Relaxed structures: Cd2TeS

In Cd2TeS, every Cd atom was replaced by Be, Mg, Zn or Hg. Each began in the structure of Cd2TeS, and the atoms and the lattice relaxed within its symmetry.

Hg2TeS (P-4m2), relaxed in PBE (VASP):
{"group": "P-4m2", "cell": {"a": 4.484, "c": 6.321}, "sites": [["Hg", "2g", 0, 0.5, 0.2238], ["S", "1a", 0, 0, 0], ["Te", "1c", 0.5, 0.5, 0.5]]}
